Relaxed structures from a DFT study of In on As's site in As2Se3 (P21/c)

They can include metastable forms and reference structures, such as a clean host or a free molecule. Learned potentials proposed many of the starting structures, and made any amorphous part.

A periodic cell (As23InSe36, charge -2), relaxed in r2SCAN+rVV10:
60
Lattice="0 9.9959 0 0.1042 0 12.0943 12.9675 0 0.0064" pbc="T T T"
As 12.438 6.697 0.166
As 3.793 6.782 0.16
As 8.149 6.757 0.154
Se 0.113 8.783 1.152
Se 8.806 8.833 1.152
Se 4.46 8.859 1.15
Se 10.522 2.014 1.484
Se 2.015 2.059 1.458
Se 6.202 2.061 1.471
Se 2.301 5.944 1.883
Se 6.599 5.945 1.866
Se 10.938 5.933 1.925
As 6.04 8.09 2.822
As 1.666 8.101 2.865
As 10.366 8.099 2.868
As 0.46 2.856 3.209
As 4.779 3.07 3.188
As 9.128 3.126 3.193
Se 0.141 0.693 4.108
Se 8.363 0.975 4.077
Se 4.21 0.957 4.197
Se 0.282 7.03 4.581
Se 4.639 7.12 4.58
Se 8.956 7.205 4.603
Se 10.645 3.716 4.868
Se 1.998 3.806 4.851
Se 6.32 3.877 4.878
As 2.639 1.774 5.907
As 6.991 1.806 5.882
In 11.17 1.284 6
As 1.647 8.266 6.206
As 6.062 8.303 6.197
As 10.5 8.333 6.246
Se 2.384 6.204 7.2
Se 6.743 6.242 7.208
Se 10.975 6.028 7.281
Se 4.076 3.011 7.502
Se 8.458 2.986 7.483
Se 12.876 2.932 7.596
Se 0.08 8.965 7.931
Se 4.533 9.105 7.922
Se 8.973 9.118 7.94
As 12.516 6.756 8.907
As 8.348 6.945 8.881
As 3.924 6.977 8.894
As 2.647 2.034 9.221
As 7.037 1.999 9.212
As 11.481 2 9.24
Se 6.478 4.114 10.227
Se 2.195 4.149 10.28
Se 10.796 4.09 10.294
Se 11.161 7.895 10.631
Se 2.502 7.978 10.608
Se 6.892 7.955 10.6
Se 4.286 1.221 10.868
Se 8.575 1.201 10.899
Se 13.026 1.206 10.972
As 4.92 3.259 11.92
As 9.267 3.23 11.964
As 0.691 3.258 11.996

A periodic cell (As23InSe36), relaxed in r2SCAN+rVV10:
60
Lattice="0 9.9959 0 0.1042 0 12.0943 12.9675 0 0.0064" pbc="T T T"
As 3.761 6.736 0.141
As 12.41 6.754 0.111
As 8.132 6.776 0.168
Se 0.103 8.794 1.171
Se 4.41 8.793 1.176
Se 8.778 8.843 1.184
Se 2.054 2.051 1.425
Se 6.192 2.014 1.484
Se 10.577 2.031 1.468
Se 10.919 5.941 1.842
Se 2.247 5.902 1.856
Se 6.605 5.937 1.882
As 1.655 8.02 2.854
As 5.984 8.056 2.86
As 10.343 8.075 2.861
As 0.548 2.928 3.135
As 9.108 3.055 3.136
As 4.854 3.038 3.242
Se 12.941 0.766 4.041
Se 4.275 0.904 4.201
Se 8.983 0.99 4.472
Se 0.268 6.986 4.58
Se 4.612 7.024 4.596
Se 8.852 7.171 4.57
Se 10.523 4.19 4.667
Se 2.014 3.748 4.883
Se 6.507 3.779 4.872
In 11.375 2.024 5.677
As 2.722 1.703 5.9
As 7.166 1.778 5.989
As 1.667 8.217 6.176
As 6.004 8.245 6.207
As 10.346 8.182 6.21
Se 10.993 6.1 7.227
Se 2.342 6.164 7.217
Se 6.651 6.183 7.239
Se 4.14 2.941 7.482
Se 8.546 2.959 7.601
Se 12.747 2.864 7.695
Se 0.149 9.044 7.894
Se 8.857 9.039 7.944
Se 4.476 9.079 7.918
As 8.218 6.922 8.926
As 12.551 6.92 8.897
As 3.89 6.953 8.903
As 2.753 1.941 9.22
As 7.018 1.974 9.284
As 11.35 1.861 9.354
Se 2.195 4.073 10.204
Se 10.741 4.011 10.284
Se 6.462 4.108 10.257
Se 2.478 7.961 10.62
Se 6.82 7.955 10.636
Se 11.135 7.975 10.588
Se 4.339 1.195 10.9
Se 8.511 1.169 10.989
Se 12.996 1.17 10.991
As 0.703 3.252 11.945
As 9.225 3.23 12.001
As 4.921 3.258 11.968

A periodic cell (As23InSe36, charge +2), relaxed in r2SCAN+rVV10:
60
Lattice="0 9.9959 0 0.1042 0 12.0943 12.9675 0 0.0064" pbc="T T T"
As 3.984 6.866 0.149
As 12.6 6.681 0.234
As 8.257 6.774 0.176
Se 0.213 8.782 1.238
Se 8.944 8.819 1.198
Se 4.638 8.93 1.165
Se 10.351 2.081 1.38
Se 6.179 2.191 1.439
Se 2.016 2.119 1.479
Se 11 5.869 1.883
Se 2.553 6.035 1.926
Se 6.693 5.989 1.884
As 10.461 7.975 2.894
As 1.822 8.122 2.905
As 6.181 8.134 2.859
As 0.775 3.536 2.974
As 9.005 3.032 3.09
As 4.728 3.234 3.108
Se 12.373 1.811 3.981
Se 4.3 1.065 4.11
Se 8.487 0.914 4.325
Se 10.912 3.589 4.617
Se 9.063 6.903 4.599
Se 0.461 7.033 4.601
Se 4.733 7.196 4.59
Se 6.295 4 4.815
Se 2.204 3.989 4.858
As 2.706 1.851 5.799
As 6.607 1.916 5.861
As 10.588 8.004 6.198
As 6.133 8.355 6.227
As 1.778 8.22 6.285
In 10.022 1.717 6.413
Se 11.089 5.904 7.242
Se 2.593 6.183 7.248
Se 6.776 6.285 7.228
Se 12.308 1.999 7.494
Se 4.114 2.978 7.456
Se 8.109 3.094 7.561
Se 9.146 9.014 7.905
Se 0.181 8.783 8.014
Se 4.617 9.158 7.954
As 12.685 6.613 8.942
As 8.345 6.946 8.934
As 4.067 7.024 8.953
As 2.708 1.917 9.187
As 6.704 1.865 9.353
As 11.281 1.47 9.607
Se 2.112 4.055 10.114
Se 10.771 3.764 10.181
Se 6.304 4.11 10.167
Se 11.306 7.732 10.635
Se 2.594 7.981 10.645
Se 6.965 7.984 10.628
Se 4.288 1.206 10.903
Se 0.222 1.014 11.001
Se 8.289 1.142 10.984
As 9.061 3.268 11.833
As 0.653 3.185 11.864
As 4.823 3.343 11.921

A periodic cell (As23InSe36, charge -1, atomic moments summing to 0.6 μB), relaxed in r2SCAN+rVV10:
60
Lattice="0 9.9959 0 0.1042 0 12.0943 12.9675 0 0.0064" pbc="T T T"
As 12.438 6.696 0.15
As 8.157 6.739 0.162
As 3.798 6.755 0.153
Se 0.109 8.774 1.148
Se 4.452 8.829 1.161
Se 8.819 8.813 1.157
Se 10.507 2.036 1.468
Se 2.036 2.07 1.454
Se 6.191 2.058 1.471
Se 2.292 5.939 1.879
Se 10.942 5.923 1.911
Se 6.618 5.954 1.885
As 6.032 8.091 2.842
As 1.661 8.078 2.859
As 10.389 8.084 2.859
As 0.481 2.868 3.185
As 4.792 3.074 3.204
As 9.069 3.097 3.158
Se 0.116 0.688 4.077
Se 8.462 0.939 4.129
Se 4.23 0.944 4.189
Se 0.276 7.036 4.592
Se 4.638 7.096 4.588
Se 8.946 7.173 4.597
Se 10.564 3.811 4.824
Se 1.977 3.783 4.867
Se 6.371 3.839 4.883
In 11.268 1.496 5.884
As 2.683 1.759 5.907
As 7.019 1.771 5.9
As 1.669 8.27 6.198
As 6.039 8.288 6.211
As 10.414 8.293 6.235
Se 11.041 6.127 7.206
Se 2.371 6.201 7.201
Se 6.721 6.222 7.216
Se 8.502 2.922 7.496
Se 4.09 3.005 7.501
Se 12.818 2.912 7.619
Se 4.519 9.105 7.932
Se 0.163 9.035 7.955
Se 8.915 9.095 7.965
As 8.298 6.944 8.901
As 12.562 6.868 8.906
As 3.92 6.967 8.894
As 2.675 2.019 9.228
As 7.025 1.976 9.216
As 11.443 1.953 9.3
Se 6.467 4.106 10.204
Se 2.177 4.141 10.255
Se 10.784 4.067 10.278
Se 6.874 7.943 10.623
Se 11.158 7.918 10.624
Se 2.506 7.966 10.618
Se 4.283 1.229 10.889
Se 8.538 1.197 10.929
Se 13.018 1.218 11.003
As 4.925 3.279 11.927
As 9.231 3.249 11.956
As 0.696 3.284 11.995

A periodic cell (As23InSe36, charge +1, atomic moments summing to 0.7 μB), relaxed in r2SCAN+rVV10:
60
Lattice="0 9.9959 0 0.1042 0 12.0943 12.9675 0 0.0064" pbc="T T T"
As 3.745 6.738 0.143
As 12.417 6.791 0.089
As 8.12 6.765 0.162
Se 4.399 8.794 1.177
Se 8.786 8.818 1.206
Se 12.969 8.823 1.237
Se 2.07 2.042 1.412
Se 6.21 2.007 1.476
Se 10.565 2.068 1.463
Se 2.201 5.917 1.84
Se 10.93 5.885 1.803
Se 6.593 5.931 1.877
As 10.363 8.004 2.84
As 1.634 8.029 2.855
As 5.963 8.043 2.864
As 0.585 2.948 3.125
As 9.054 3.041 3.123
As 4.862 3.026 3.232
Se 12.927 0.805 4.043
Se 4.289 0.892 4.191
Se 9.021 1.007 4.503
Se 10.569 4.261 4.539
Se 0.261 6.987 4.585
Se 4.583 7.014 4.592
Se 8.861 7.139 4.59
Se 2.052 3.745 4.872
Se 6.505 3.78 4.872
In 11.365 2.086 5.684
As 2.745 1.698 5.894
As 7.164 1.781 5.994
As 1.664 8.22 6.18
As 5.971 8.245 6.198
As 10.369 8.17 6.224
Se 11.006 6.079 7.222
Se 2.32 6.162 7.228
Se 6.629 6.191 7.249
Se 4.158 2.939 7.478
Se 8.552 2.976 7.584
Se 12.743 2.904 7.695
Se 0.143 9.046 7.894
Se 8.861 9.036 7.931
Se 4.453 9.085 7.911
As 8.207 6.929 8.929
As 12.57 6.916 8.896
As 3.874 6.959 8.902
As 2.777 1.946 9.218
As 7.031 1.987 9.293
As 11.336 1.897 9.359
Se 2.215 4.074 10.204
Se 6.486 4.123 10.262
Se 10.756 4.051 10.29
Se 2.466 7.972 10.627
Se 6.81 7.961 10.644
Se 11.13 7.983 10.568
Se 4.387 1.199 10.881
Se 8.539 1.169 10.977
Se 12.99 1.181 10.984
As 0.718 3.258 11.942
As 9.216 3.247 11.977
As 4.939 3.265 11.969

A periodic cell (As23InSe36, charge -2), relaxed in r2SCAN+rVV10:
60
Lattice="0 9.9959 0 0.1042 0 12.0943 12.9675 0 0.0064" pbc="T T T"
As 3.794 6.743 0.155
As 12.358 6.686 0.165
As 8.115 6.774 0.166
Se 0.107 8.761 1.18
Se 4.412 8.824 1.174
Se 8.755 8.852 1.187
Se 2.064 2.026 1.439
Se 6.256 2.04 1.446
Se 10.577 2.005 1.486
Se 2.289 5.885 1.858
Se 10.838 5.924 1.911
Se 6.591 5.962 1.891
As 1.649 8.009 2.857
As 5.995 8.096 2.856
As 10.312 8.08 2.88
As 0.652 3.021 3.108
As 4.798 3.001 3.172
As 9.196 2.997 3.227
Se 0.069 0.915 4.108
Se 4.287 0.912 4.234
Se 8.568 0.905 4.267
Se 0.263 6.999 4.592
Se 4.612 7.083 4.594
Se 8.901 7.076 4.605
Se 2.251 3.884 4.73
Se 6.388 3.845 4.837
Se 10.779 3.792 4.851
As 7.019 1.828 5.925
As 2.654 1.854 5.914
As 11.581 1.792 5.96
As 1.664 8.212 6.193
As 6.007 8.283 6.219
As 10.336 8.256 6.231
Se 2.357 6.159 7.22
Se 6.662 6.203 7.224
Se 10.945 6.161 7.246
Se 13.021 3.025 7.384
Se 4.096 2.992 7.524
Se 8.42 3.062 7.522
Se 0.137 9.025 7.908
Se 4.47 9.076 7.931
Se 8.865 9.085 7.978
As 3.899 6.935 8.911
As 8.21 6.936 8.929
As 12.507 6.903 8.933
In 11.152 1.582 9.053
As 2.647 1.961 9.238
As 7.036 2.034 9.255
Se 2.127 4.082 10.226
Se 6.421 4.141 10.257
Se 10.891 4.106 10.354
Se 2.481 7.932 10.629
Se 6.815 7.982 10.642
Se 11.126 7.963 10.643
Se 0.148 1.03 10.912
Se 4.3 1.196 10.879
Se 8.568 1.262 10.935
As 0.57 3.088 11.883
As 4.91 3.236 11.959
As 9.349 3.346 11.959

A periodic cell (As23InSe36), relaxed in r2SCAN+rVV10:
60
Lattice="0 9.9959 0 0.1042 0 12.0943 12.9675 0 0.0064" pbc="T T T"
As 3.78 6.723 0.17
As 8.1 6.811 0.155
As 12.377 6.754 0.154
Se 0.123 8.773 1.244
Se 4.382 8.781 1.222
Se 8.746 8.872 1.183
Se 6.241 2.01 1.432
Se 2.052 2.002 1.511
Se 10.571 2.074 1.494
Se 2.247 5.855 1.864
Se 6.602 5.943 1.873
Se 10.845 5.963 1.885
As 1.65 7.948 2.911
As 5.975 8.037 2.885
As 10.307 8.09 2.875
As 9.081 3.057 3.148
As 0.619 3.025 3.183
As 4.802 3.033 3.169
Se 8.471 0.914 4.096
Se 12.918 0.892 4.107
Se 4.307 0.885 4.17
Se 0.234 6.93 4.619
Se 4.604 6.994 4.613
Se 8.9 7.041 4.588
Se 10.642 3.764 4.842
Se 2.199 3.766 4.867
Se 6.359 3.827 4.851
As 7.007 1.745 5.833
As 11.321 1.666 5.775
As 2.784 1.694 5.908
As 1.64 8.157 6.211
As 5.995 8.213 6.219
As 10.324 8.212 6.198
Se 12.751 2.858 7.301
Se 2.298 6.123 7.291
Se 6.702 6.182 7.27
Se 10.92 6.17 7.288
Se 8.486 2.964 7.406
Se 4.173 2.89 7.539
Se 4.46 9.034 7.924
Se 0.145 9.06 7.91
Se 8.792 9.135 7.88
As 3.881 6.916 8.937
As 8.234 7.034 8.946
As 12.497 6.972 8.95
As 2.732 1.884 9.243
As 7.183 1.948 9.162
In 11.422 2.296 9.412
Se 2.142 4.013 10.211
Se 6.571 4.023 10.209
Se 10.72 4.501 10.525
Se 9.122 1.287 10.578
Se 6.789 8.024 10.65
Se 2.483 7.938 10.655
Se 11.154 8.081 10.661
Se 4.32 1.151 10.914
Se 13 1.092 11.044
As 4.984 3.221 11.898
As 0.7 3.159 12.002
As 9.268 3.288 12.001

A periodic cell (As23InSe36, charge -1, atomic moments summing to 0.6 μB), relaxed in r2SCAN+rVV10:
60
Lattice="0 9.9959 0 0.1042 0 12.0943 12.9675 0 0.0064" pbc="T T T"
As 3.775 6.741 0.155
As 12.378 6.717 0.163
As 8.101 6.797 0.162
Se 0.115 8.765 1.209
Se 4.389 8.806 1.195
Se 8.739 8.857 1.2
Se 6.263 2.026 1.427
Se 2.028 2.019 1.454
Se 10.583 2.05 1.492
Se 2.269 5.872 1.86
Se 10.851 5.937 1.899
Se 6.58 5.951 1.876
As 1.645 7.975 2.881
As 5.973 8.061 2.869
As 10.307 8.075 2.878
As 0.63 3.037 3.138
As 4.84 3.02 3.168
As 9.154 3.026 3.198
Se 12.983 0.923 4.114
Se 4.313 0.905 4.193
Se 8.545 0.915 4.206
Se 0.248 6.954 4.604
Se 4.601 7.027 4.607
Se 8.902 7.034 4.591
Se 2.229 3.826 4.789
Se 10.735 3.779 4.846
Se 6.394 3.829 4.862
As 11.488 1.743 5.879
As 2.741 1.773 5.89
As 7.043 1.785 5.912
As 1.648 8.184 6.197
As 5.999 8.243 6.213
As 10.321 8.221 6.202
Se 2.328 6.139 7.241
Se 6.683 6.193 7.247
Se 10.934 6.156 7.257
Se 12.888 2.981 7.359
Se 4.14 2.955 7.517
Se 8.487 3.006 7.5
Se 0.142 9.038 7.909
Se 4.466 9.055 7.921
Se 8.81 9.108 7.907
As 3.881 6.928 8.914
As 12.505 6.93 8.931
As 8.23 6.994 8.933
As 2.707 1.933 9.225
In 11.261 1.919 9.223
As 7.11 1.991 9.239
Se 2.128 4.05 10.2
Se 6.49 4.099 10.227
Se 10.8 4.286 10.391
Se 2.478 7.946 10.632
Se 6.805 8.012 10.64
Se 11.136 7.999 10.649
Se 4.326 1.185 10.885
Se 8.735 1.266 10.885
Se 13.034 1.054 10.98
As 0.616 3.129 11.914
As 4.954 3.241 11.927
As 9.318 3.352 11.988

A periodic cell (As23InSe36, charge -1, atomic moments summing to 0.6 μB), relaxed in r2SCAN+rVV10:
60
Lattice="0 9.9959 0 0.1042 0 12.0943 12.9675 0 0.0064" pbc="T T T"
As 3.766 6.727 0.183
As 12.354 6.724 0.181
As 8.101 6.794 0.189
Se 0.11 8.771 1.226
Se 4.384 8.792 1.217
Se 8.723 8.863 1.222
Se 6.25 2.018 1.439
Se 2.018 2.023 1.462
Se 10.559 2.06 1.504
Se 2.252 5.864 1.885
Se 6.577 5.935 1.895
Se 10.835 5.943 1.92
As 1.636 7.973 2.899
As 5.97 8.045 2.89
As 10.296 8.083 2.895
As 0.615 3.035 3.151
As 4.813 3.012 3.174
As 9.13 3.019 3.22
Se 12.961 0.914 4.115
Se 4.294 0.89 4.196
Se 8.516 0.897 4.205
Se 0.234 6.954 4.62
Se 4.594 7.013 4.625
Se 8.899 7.039 4.612
Se 2.218 3.804 4.805
Se 6.364 3.812 4.884
Se 10.713 3.764 4.874
As 2.721 1.741 5.898
As 11.495 1.732 5.902
As 7.009 1.757 5.912
As 1.633 8.181 6.218
As 5.997 8.221 6.232
As 10.321 8.222 6.221
Se 2.304 6.134 7.268
Se 6.692 6.18 7.276
Se 10.924 6.161 7.286
Se 12.902 2.998 7.365
Se 4.112 2.912 7.535
Se 8.475 2.956 7.506
Se 0.129 9.037 7.932
Se 4.463 9.024 7.943
Se 8.816 9.1 7.936
As 3.869 6.905 8.942
As 12.488 6.937 8.964
As 8.234 6.989 8.968
As 2.676 1.907 9.249
In 11.216 1.938 9.222
As 7.095 1.96 9.252
Se 2.116 4.038 10.208
Se 6.48 4.086 10.222
Se 10.783 4.303 10.423
Se 2.47 7.928 10.659
Se 6.798 8.002 10.669
Se 11.124 8.023 10.671
Se 4.293 1.164 10.909
Se 8.724 1.262 10.903
Se 12.97 1.069 11.013
As 0.604 3.139 11.929
As 4.952 3.225 11.924
As 9.29 3.352 12.009

A periodic cell (As23InSe36, charge -2), relaxed in r2SCAN+rVV10:
60
Lattice="0 9.9959 0 0.1042 0 12.0943 12.9675 0 0.0064" pbc="T T T"
As 9.178 3.389 0.009
As 3.788 6.728 0.153
As 8.114 6.773 0.194
As 12.352 6.791 0.163
Se 0.134 8.846 1.181
Se 4.412 8.804 1.17
Se 8.706 8.86 1.22
Se 2.049 2.045 1.351
Se 6.229 2.051 1.415
Se 10.551 2.067 1.568
Se 2.237 5.904 1.846
Se 6.587 5.942 1.908
Se 10.861 6.02 1.925
As 1.662 8.031 2.851
As 5.979 8.069 2.87
As 10.29 8.156 2.903
As 0.624 3.051 3.044
As 4.68 3.023 3.068
As 9.132 3.011 3.303
Se 4.139 0.899 4.036
Se 0.06 0.938 4.052
Se 8.504 0.896 4.257
Se 0.25 7.04 4.588
Se 4.607 7.048 4.604
Se 8.918 7.052 4.608
Se 2.173 3.844 4.735
Se 6.261 3.695 4.877
Se 10.805 3.787 4.859
As 2.682 1.764 5.812
As 6.869 1.705 5.921
As 11.585 1.759 5.855
As 1.672 8.235 6.193
As 6.068 8.218 6.199
As 10.284 8.271 6.233
Se 6.702 6.109 7.25
Se 2.318 6.169 7.228
Se 10.963 6.202 7.265
Se 4.135 2.899 7.445
Se 12.985 2.983 7.366
Se 9.004 2.646 7.679
Se 4.536 9.029 7.91
Se 0.188 9.09 7.922
Se 8.747 9.049 7.955
As 3.911 6.91 8.895
As 8.237 6.892 8.946
As 12.498 6.995 8.946
As 2.729 1.907 9.174
As 7.324 1.907 9.2
In 11.16 2.332 9.241
Se 2.13 4.028 10.132
Se 6.602 4.049 10.16
Se 2.511 7.936 10.619
Se 6.812 7.949 10.649
Se 11.116 8.081 10.643
Se 10.802 4.525 10.67
Se 4.378 1.189 10.817
Se 12.836 1.15 10.912
Se 8.757 1.265 11.033
As 5.025 3.253 11.833
As 0.596 3.171 11.853

A periodic cell (As47InSe72, charge -2), relaxed in r2SCAN+rVV10:
120
Lattice="0.1042 9.9959 12.0943 -0.1042 9.9959 -12.0943 -12.9675 9.9959 -0.0064" pbc="T T T"
Se -2.459 12.015 -10.627
Se -6.451 15.921 -10.244
As -11.373 18.023 -9.283
As -3.808 13.01 -8.841
Se -12.909 20.855 -8.021
Se -4.447 10.9 -7.85
Se -12.748 17.016 -7.529
Se -8.431 17.028 -7.536
Se -6.665 13.816 -7.26
Se -2.195 13.733 -7.218
As -5.998 11.789 -6.187
As -10.397 21.848 -6.193
As -1.395 11.723 -6.098
As -2.695 8.274 -5.889
As -11.338 18.252 -5.948
As -7.037 18.275 -5.942
Se -2.039 6.197 -4.88
Se -10.663 16.2 -4.896
Se -6.375 16.217 -4.9
Se -2.099 16.174 -4.88
Se -12.878 22.999 -4.775
Se -8.884 12.996 -4.611
Se -4.646 13.087 -4.62
Se -8.961 22.984 -4.574
Se -12.859 19.099 -4.229
Se -8.55 19.117 -4.223
Se -4.222 19.104 -4.229
Se -4.18 9.091 -4.143
As -4.834 6.945 -3.201
As -0.466 6.978 -3.217
As -0.545 16.947 -3.194
As -9.103 16.991 -3.222
As -4.796 16.984 -3.221
In -1.902 11.683 -3.092
As -10.276 11.985 -2.886
As -5.993 12.023 -2.886
As -6.025 21.981 -2.855
As -10.43 21.956 -2.847
Se -10.874 14.108 -1.916
Se -6.587 14.129 -1.862
Se -2.274 4.1 -1.836
Se -2.204 14.167 -1.79
Se -10.912 24.07 -1.82
Se -6.239 7.957 -1.481
Se -1.879 7.956 -1.482
Se -10.516 17.977 -1.486
Se -6.196 17.996 -1.484
Se -1.916 18.024 -1.482
Se -0.092 1.214 -1.211
Se -8.704 11.196 -1.232
Se -4.43 11.246 -1.226
Se -12.939 21.062 -1.225
Se -8.778 21.17 -1.207
Se -4.445 21.191 -1.185
As -12.363 13.256 -0.184
As -3.695 13.335 -0.183
As -12.505 23.097 -0.182
As -3.781 3.236 -0.111
As -8.043 13.226 -0.129
As -8.155 23.211 -0.15
As -4.838 6.742 0.12
As -0.476 6.757 0.128
As -0.567 16.711 0.102
As -9.113 16.756 0.117
As -4.785 16.774 0.121
As -9.173 26.707 0.113
Se -8.535 8.786 1.141
Se -4.161 8.807 1.134
Se -12.857 28.766 1.145
Se -12.766 18.807 1.161
Se -8.476 18.809 1.172
Se -4.169 18.832 1.192
Se -10.94 11.996 1.335
Se -6.629 11.964 1.403
Se -2.357 11.992 1.445
Se -11 22.004 1.512
Se -6.715 22.017 1.458
Se -2.002 5.913 1.841
Se -10.628 15.894 1.827
Se -6.307 15.914 1.833
Se -10.695 25.88 1.821
Se -2.073 15.922 1.852
As -2.601 8.037 2.818
As -6.952 8.058 2.819
As -6.903 18.026 2.84
As -11.248 18 2.853
As -2.594 18.054 2.864
As -12.305 12.986 3.109
As -8.086 12.942 3.15
As -3.781 12.982 3.15
As -12.409 23.014 3.18
As -8.135 23.008 3.17
Se -8.638 10.872 4.209
Se -4.368 10.889 4.202
Se -0.042 10.919 4.23
Se -8.686 20.895 4.201
Se -4.005 7.022 4.545
Se -10.636 13.854 4.65
Se -12.67 16.99 4.562
Se -8.308 17.018 4.568
Se -3.999 17.049 4.601
Se -6.523 13.804 4.812
Se -2.247 13.8 4.854
Se -10.858 23.805 4.878
As -5.915 11.771 5.895
As -1.583 11.765 5.918
As -10.199 21.756 5.91
As -2.605 8.237 6.152
As -11.275 18.209 6.166
As -6.929 18.24 6.185
Se -10.634 16.149 7.202
Se -6.283 16.176 7.21
Se -4.519 13.001 7.511
Se -0.183 12.998 7.516
Se -12.787 19.057 7.884
Se -8.469 19.052 7.894
As -9.065 16.922 8.875
As -1.583 11.988 9.241
Se -6.504 14.09 10.251
Se -10.462 17.94 10.601

A periodic cell (As47InSe72), relaxed in r2SCAN+rVV10:
120
Lattice="0.1042 9.9959 12.0943 -0.1042 9.9959 -12.0943 -12.9675 9.9959 -0.0064" pbc="T T T"
Se -2.479 12.071 -10.678
Se -6.442 15.937 -10.263
As -11.368 18.029 -9.255
As -3.931 13.065 -8.986
Se -4.522 10.923 -8.018
Se -0.132 10.92 -8.008
Se -12.777 17.017 -7.526
Se -8.43 17.022 -7.526
Se -6.63 13.844 -7.271
Se -2.37 13.794 -7.295
As -1.707 11.711 -6.318
As -5.988 11.766 -6.28
As -10.289 21.743 -6.217
As -2.701 8.248 -5.931
As -7.04 18.249 -5.921
As -11.383 18.258 -5.931
Se -2.088 6.207 -4.854
Se -10.72 16.214 -4.874
Se -6.372 16.213 -4.859
Se -2.098 16.224 -4.857
Se -0.297 12.936 -4.802
Se -4.532 12.991 -4.691
Se -8.837 12.976 -4.59
Se -8.929 22.975 -4.597
Se -4.245 9.123 -4.233
Se -12.893 19.099 -4.205
Se -8.557 19.104 -4.205
Se -4.255 19.151 -4.225
As -4.825 7.017 -3.196
As -0.488 6.98 -3.202
As -9.144 16.986 -3.208
As -4.807 17.037 -3.197
As -0.534 17.03 -3.185
As -10.267 11.979 -2.876
As -5.843 11.973 -2.93
As -10.351 21.955 -2.874
As -6.007 21.994 -2.876
In -1.651 12.355 -2.7
Se -2.233 4.123 -1.889
Se -6.424 14.046 -1.857
Se -10.828 14.108 -1.891
Se -10.941 24.069 -1.871
Se -6.241 8.032 -1.481
Se -1.888 7.982 -1.468
Se -3.924 11.26 -1.509
Se -2.401 14.54 -1.547
Se -10.549 17.984 -1.475
Se -6.237 18.022 -1.472
Se -1.891 18.128 -1.473
Se -0.065 1.232 -1.191
Se -8.693 11.18 -1.222
Se -8.762 21.198 -1.205
Se -4.426 21.227 -1.213
Se -0.049 11.114 -1.103
As -3.768 3.29 -0.185
As -8.014 13.213 -0.176
As -12.361 13.284 -0.177
As -8.123 23.261 -0.175
As -3.758 13.241 -0.055
As -12.382 23.163 -0.095
As -4.838 6.801 0.107
As -0.505 6.762 0.142
As -9.145 16.758 0.121
As -4.827 16.81 0.13
As -0.544 16.804 0.106
As -9.171 26.749 0.124
Se -4.179 8.855 1.146
Se -8.525 8.808 1.172
Se -12.796 18.791 1.201
Se -8.524 18.808 1.184
Se -4.197 18.857 1.189
Se -12.826 28.829 1.178
Se -6.666 11.966 1.439
Se -10.97 12.052 1.416
Se -6.72 22.044 1.426
Se -2.316 12.027 1.509
Se -10.932 22.013 1.518
Se -2.053 5.948 1.847
Se -10.651 15.887 1.839
Se -6.336 15.931 1.84
Se -2.047 15.965 1.842
Se -10.698 25.905 1.832
As -6.937 8.051 2.837
As -2.618 8.077 2.835
As -6.945 18.036 2.849
As -2.608 18.078 2.846
As -11.249 17.989 2.869
As -12.378 13.052 3.142
As -8.065 13.011 3.162
As -3.754 13.032 3.212
As -12.362 23.033 3.207
As -8.113 23.055 3.161
Se -8.646 10.898 4.172
Se -4.347 10.913 4.205
Se 0.001 10.919 4.207
Se -8.651 20.925 4.172
Se -4.026 7.053 4.558
Se -12.676 16.987 4.58
Se -8.336 17.005 4.574
Se -4.003 17.038 4.568
Se -10.775 13.797 4.797
Se -6.514 13.814 4.837
Se -2.183 13.823 4.868
Se -10.805 23.814 4.886
As -5.873 11.771 5.908
As -1.524 11.772 5.911
As -10.15 21.756 5.911
As -2.636 8.272 6.166
As -11.268 18.216 6.164
As -6.952 18.247 6.167
Se -10.636 16.172 7.235
Se -6.274 16.21 7.221
Se -4.484 13.007 7.502
Se -0.129 13 7.508
Se -12.771 19.112 7.868
Se -8.475 19.078 7.883
As -9.055 16.96 8.891
As -1.537 11.993 9.231
Se -6.495 14.118 10.208
Se -10.45 17.986 10.614
